Relaxed structures: CaLaAlO4

Films of CaLaAlO4 with (100) faces were cut to different thicknesses. Each has the bulk's composition, and bare surfaces. The in-plane lattice was held at the bulk's, and all atoms relaxed.

The (100) surface of CaLaAlO4 (I4mm), 3.7 Å film, relaxed in r2SCAN (VASP):
14
Lattice="12.3256 0 0 0 3.7033 0 0 0 14.8504" pbc="T T F"
O 0.031 0 6.161
O 6.177 0 6.63
La 1.822 1.852 6.574
Ca 10.525 1.852 6.638
O 4.191 1.852 6.826
Al 6.082 1.852 6.832
O 8.15 1.852 6.858
O 1.987 0 7.992
O 10.354 0 8.025
Al 12.245 0 8.019
Ca 4.362 0 8.212
O 0.014 1.852 8.22
La 7.984 0 8.276
O 6.193 1.852 8.689

The (100) surface of CaLaAlO4 (I4mm), 3.7 Å film, relaxed in PBEsol (Quantum ESPRESSO):
14
Lattice="12.2169 0 0 0 3.7019 0 0 0 14.8504" pbc="T T F"
O 0.05 0 6.156
O 6.12 0 6.623
La 1.791 1.851 6.568
Ca 10.419 1.851 6.666
O 4.141 1.851 6.836
Al 6.04 1.851 6.828
O 8.091 1.851 6.859
O 1.982 0 7.992
O 10.249 0 8.015
Al 12.148 0 8.022
Ca 4.31 0 8.184
O 0.012 1.851 8.227
La 7.899 0 8.282
O 6.158 1.851 8.694

The (100) surface of CaLaAlO4 (I4mm), 5.6 Å film, relaxed in r2SCAN (VASP):
21
Lattice="12.3256 0 0 0 3.7033 0 0 0 16.7008" pbc="T T F"
O 0.195 0 6.357
O 6.058 0 6.373
La 1.809 1.852 6.518
O 4.001 1.852 6.616
Al 5.905 1.852 6.564
Ca 10.517 1.852 6.727
O 8.376 1.852 6.797
Al 0.042 0 8.35
O 2.03 0 8.35
Ca 4.406 0 8.35
La 7.905 0 8.35
O 10.516 0 8.35
O 0.122 1.852 8.35
O 6.024 1.852 8.35
O 8.376 1.852 9.903
Ca 10.517 1.852 9.974
O 4.001 1.852 10.085
Al 5.905 1.852 10.137
La 1.809 1.852 10.183
O 0.195 0 10.343
O 6.058 0 10.328

The (100) surface of CaLaAlO4 (I4mm), 5.6 Å film, relaxed in PBEsol (Quantum ESPRESSO):
21
Lattice="12.2169 0 0 0 3.7019 0 0 0 16.7008" pbc="T T F"
O 0.185 0 6.364
O 6.038 0 6.38
La 1.795 1.851 6.536
O 3.975 1.851 6.613
Al 5.913 1.851 6.555
Ca 10.397 1.851 6.739
O 8.266 1.851 6.786
Al 0.029 0 8.35
O 2.025 0 8.35
Ca 4.384 0 8.35
La 7.815 0 8.35
O 10.378 0 8.35
O 0.094 1.851 8.35
O 5.981 1.851 8.35
O 8.266 1.851 9.915
Ca 10.397 1.851 9.961
O 3.975 1.851 10.088
Al 5.913 1.851 10.145
La 1.795 1.851 10.165
O 0.185 0 10.337
O 6.038 0 10.321

The (100) surface of CaLaAlO4 (I4mm), 7.4 Å film, relaxed in r2SCAN (VASP):
28
Lattice="12.3256 0 0 0 3.7033 0 0 0 18.5512" pbc="T T F"
O 6.027 0 6.268
O 0.104 0 6.395
Al 5.739 1.852 6.52
La 1.737 1.852 6.678
O 3.97 1.852 6.721
O 8.53 1.852 6.722
Ca 10.708 1.852 6.728
La 7.977 0 7.986
O 2.006 0 8.336
O 10.425 0 8.329
O 6.152 1.852 8.259
Ca 4.362 0 8.396
Al 12.32 0 8.446
O 0.059 1.852 8.413
O 6.222 0 10.138
Al 6.157 1.852 10.105
O 4.262 1.852 10.222
O 8.169 1.852 10.215
Ca 10.525 1.852 10.155
O 12.315 0 10.293
La 1.814 1.852 10.565
O 2.367 0 11.829
Ca 4.545 0 11.823
O 10.133 0 11.83
La 7.9 0 11.873
Al 11.902 0 12.031
O 6.267 1.852 12.156
O 12.19 1.852 12.283

The (100) surface of CaLaAlO4 (I4mm), 7.4 Å film, relaxed in PBEsol (Quantum ESPRESSO):
28
Lattice="12.2169 0 0 0 3.7019 0 0 0 18.5512" pbc="T T F"
O 0.163 0 6.303
O 6.068 0 6.422
La 1.781 1.851 6.597
Al 5.941 1.851 6.606
O 4.052 1.851 6.709
Ca 10.438 1.851 6.71
O 8.167 1.851 6.766
O 10.264 0 8.129
La 7.855 0 8.199
O 2.047 0 8.262
Ca 4.38 0 8.263
Al 12.165 0 8.276
O 0.034 1.851 8.274
O 6.054 1.851 8.429
O 12.163 0 10.122
O 6.142 0 10.277
Al 6.057 1.851 10.275
O 8.155 1.851 10.289
Ca 10.488 1.851 10.288
La 1.747 1.851 10.352
O 4.156 1.851 10.422
O 2.059 0 11.785
Ca 4.33 0 11.841
O 10.16 0 11.842
Al 12.05 0 11.945
La 7.89 0 11.954
O 12.176 1.851 12.129
O 6.272 1.851 12.248

The (100) surface of CaLaAlO4 (I4mm), 9.3 Å film, relaxed in r2SCAN (VASP):
35
Lattice="12.3256 0 0 0 3.7033 0 0 0 20.4016" pbc="T T F"
O 0.15 0 6.341
O 6.051 0 6.349
La 1.776 1.852 6.554
Al 5.805 1.852 6.57
O 3.988 1.852 6.668
Ca 10.597 1.852 6.728
O 8.437 1.852 6.816
La 7.933 0 8.182
O 2.03 0 8.316
O 10.441 0 8.297
Al 12.296 0 8.338
O 0.083 1.852 8.312
O 6.089 1.852 8.337
Ca 4.431 0 8.413
O 0.061 0 10.201
O 6.141 0 10.201
La 1.805 1.852 10.201
O 4.093 1.852 10.201
Al 6.154 1.852 10.201
O 8.212 1.852 10.201
Ca 10.528 1.852 10.201
Ca 4.431 0 11.988
O 2.03 0 12.085
O 10.441 0 12.104
Al 12.296 0 12.063
O 0.083 1.852 12.089
O 6.089 1.852 12.065
La 7.933 0 12.22
O 8.437 1.852 13.585
O 3.988 1.852 13.734
Ca 10.597 1.852 13.674
La 1.776 1.852 13.847
Al 5.805 1.852 13.832
O 0.15 0 14.061
O 6.051 0 14.052

The (100) surface of CaLaAlO4 (I4mm), 9.3 Å film, relaxed in PBEsol (Quantum ESPRESSO):
35
Lattice="12.2169 0 0 0 3.7019 0 0 0 20.4016" pbc="T T F"
O 0.207 0 6.321
O 6.066 0 6.394
La 1.792 1.851 6.555
Al 5.956 1.851 6.577
O 4.017 1.851 6.665
Ca 10.39 1.851 6.747
O 8.193 1.851 6.796
O 10.311 0 8.201
O 2.017 0 8.334
Ca 4.39 0 8.288
La 7.834 0 8.293
Al 12.187 0 8.292
O 0.053 1.851 8.3
O 6.037 1.851 8.38
O 6.079 0 10.201
O 12.209 0 10.201
La 1.773 1.851 10.201
O 4.021 1.851 10.201
Al 5.92 1.851 10.201
O 8.272 1.851 10.201
Ca 10.512 1.851 10.201
O 6.037 1.851 12.022
O 2.017 0 12.068
Ca 4.39 0 12.113
La 7.834 0 12.109
Al 12.187 0 12.109
O 0.053 1.851 12.101
O 10.311 0 12.201
O 8.193 1.851 13.606
O 4.017 1.851 13.737
Ca 10.39 1.851 13.654
La 1.792 1.851 13.846
Al 5.956 1.851 13.825
O 6.066 0 14.008
O 0.207 0 14.08
